Orthorhombic NaCuGaS3 from first principles

NaCuGaS3 was modelled from NaCuInS3 (Imm2; itself made from Sr2CuO3 by substitution) by replacing In by Ga.

The geometry is from PBE (VASP, 500 eV cutoff) under symmetry constraints. Values from the machine-learned potential MACE-MPA-0 follow a separate relaxation.

Computing times, on virtual CPUs of a shared server
Method | k-points | One run
PBE (VASP) | 9×9×9 | not given
r2SCAN (GPAW) | 9×9×9 | 7.3 min on 8 CPUs
MACE-MPA-0 | n/a | under 1 s on 1 CPU
One run is the wall time to compute the 6-atom cell from scratch, at fixed geometry with those k-points, plus any analysis of its bands, orbitals and charges, which differs between methods.

A machine-learned potential finds that this structure, once disturbed, distorts and gains at least 254 meV per atom. The density of states is a broadened average over interpolated bands, and can be 20% or more from the value at the Fermi level itself. The formation energy's elemental references include the S8 molecule.

The crystal is orthorhombic (Imm2). Its primitive cell in extended XYZ format, in Å:
6
Lattice="-3.5395 0 0 0 4.5479 0 1.7697 -2.2739 -6.9789" pbc="T T T"
Na -1.77 0 -2.094
S -1.77 2.274 -6.661
S -1.77 0 -4.828
S 0 2.274 -2.429
Cu 0 2.274 -0.106
Ga 0 2.274 -4.819

Property | Method and value
Formation energy (eV/atom) | PBE gives −0.292, MACE-MPA-0 gives −0.340
Volume per atom (Å³) | PBE gives 18.72, MACE-MPA-0 gives 19.12
Density of states at E_F (states/eV per atom) | PBE gives 0.44

It has no band gap in PBE, and the states at the Fermi level are mainly S p.

At 0 K, MACE-MPA-0 finds it unstable, with imaginary vibration at the zone centre (down to 197i cm⁻¹).